Relaxed structures: NbMo2

Films of NbMo2 with (100) faces were cut to different thicknesses. Each has the bulk's composition, and bare surfaces. The in-plane lattice was held at the bulk's, and all atoms relaxed.

The (100) surface of NbMo2 (Fmmm), 4.8 Å film, relaxed in PBEsol (Quantum ESPRESSO):
9
Lattice="7.0652 -0.0001 0 -1.4376 4.2718 0 0 0 16.1681" pbc="T T F"
Nb 0 0 6.579
Mo 3.893 1.31 6.676
Mo 1.734 2.961 6.676
Mo 1.975 0.665 8.084
Nb -0.719 2.136 8.084
Mo 3.653 3.607 8.084
Mo 3.893 1.31 9.492
Mo 1.734 2.961 9.492
Nb 0 0 9.589

The (100) surface of NbMo2 (Fmmm), 6.3 Å film, relaxed in PBEsol (Quantum ESPRESSO):
12
Lattice="7.0652 -0.0001 0 -1.4376 4.2718 0 0 0 17.7521" pbc="T T F"
Nb 0 0 6.466
Mo 4.26 1.434 6.728
Mo 1.367 2.838 6.728
Mo 2.168 0.73 8.003
Mo 3.46 3.542 8.003
Nb -0.719 2.136 8.09
Nb 0 0 9.662
Mo 4.178 1.406 9.749
Mo 1.449 2.865 9.749
Mo 2.086 0.702 11.025
Mo 3.541 3.57 11.025
Nb -0.719 2.136 11.286

The (100) surface of NbMo2 (Fmmm), 7.9 Å film, relaxed in PBEsol (Quantum ESPRESSO):
15
Lattice="7.0652 -0.0001 0 -1.4376 4.2718 0 0 0 19.3362" pbc="T T F"
Nb 0 0 6.544
Mo 3.947 1.328 6.654
Mo 1.68 2.943 6.654
Nb -0.719 2.136 8.031
Mo 2.093 0.704 8.085
Mo 3.535 3.567 8.085
Nb 0 0 9.668
Mo 4.187 1.409 9.668
Mo 1.441 2.863 9.668
Mo 2.093 0.704 11.251
Nb -0.719 2.136 11.306
Mo 3.535 3.567 11.251
Mo 3.947 1.328 12.682
Mo 1.68 2.943 12.682
Nb 0 0 12.792
